Relaxed structures: ScCuO2

In ScCuO2, every Cu atom was replaced by Li or Au. Each began in the structure of ScCuO2, and the atoms and the lattice relaxed within its symmetry.

ScCuO2 (R-3m), relaxed in OFR2 (VASP):
{"group": "R-3m", "cell": {"a": 3.21, "c": 16.992}, "sites": [["Cu", "3a", 0, 0, 0], ["O", "6c", 0, 0, 0.107], ["Sc", "3b", 0, 0, 0.5]]}

ScLiO2 (R-3m), unstable to distortion according to a learned potential, relaxed in r2SCAN (VASP):
{"group": "R-3m", "cell": {"a": 3.203, "c": 16.982}, "sites": [["Li", "3a", 0, 0, 0], ["O", "6c", 0, 0, 0.1041], ["Sc", "3b", 0, 0, 0.5]]}

ScLiO2 (R-3m), unstable to distortion according to a learned potential, relaxed in LDA (GPAW):
{"group": "R-3m", "cell": {"a": 3.147, "c": 16.846}, "sites": [["Li", "3a", 0, 0, 0], ["O", "6c", 0, 0, 0.1049], ["Sc", "3b", 0, 0, 0.5]]}

ScLiO2 (R-3m), unstable to distortion according to a learned potential, relaxed in OFR2 (VASP):
{"group": "R-3m", "cell": {"a": 3.187, "c": 16.955}, "sites": [["Li", "3a", 0, 0, 0], ["O", "6c", 0, 0, 0.1043], ["Sc", "3b", 0, 0, 0.5]]}

ScLiO2 (R-3m), unstable to distortion according to a learned potential, relaxed in PBEsol+U (SIESTA):
{"group": "R-3m", "cell": {"a": 3.185, "c": 17.0}, "sites": [["Li", "3a", 0, 0, 0], ["O", "6c", 0, 0, 0.1048], ["Sc", "3b", 0, 0, 0.5]]}

ScAuO2 (R-3m), relaxed in r2SCAN (VASP):
{"group": "R-3m", "cell": {"a": 3.245, "c": 18.286}, "sites": [["Au", "3a", 0, 0, 0], ["O", "6c", 0, 0, 0.1119], ["Sc", "3b", 0, 0, 0.5]]}

ScAuO2 (R-3m), relaxed in LDA (GPAW):
{"group": "R-3m", "cell": {"a": 3.171, "c": 18.166}, "sites": [["Au", "3a", 0, 0, 0], ["O", "6c", 0, 0, 0.1121], ["Sc", "3b", 0, 0, 0.5]]}

ScAuO2 (R-3m), relaxed in OFR2 (VASP):
{"group": "R-3m", "cell": {"a": 3.225, "c": 18.214}, "sites": [["Au", "3a", 0, 0, 0], ["O", "6c", 0, 0, 0.1119], ["Sc", "3b", 0, 0, 0.5]]}

ScAuO2 (R-3m), relaxed in PBEsol+U (SIESTA):
{"group": "R-3m", "cell": {"a": 3.205, "c": 18.271}, "sites": [["Au", "3a", 0, 0, 0], ["O", "6c", 0, 0, 0.1123], ["Sc", "3b", 0, 0, 0.5]]}
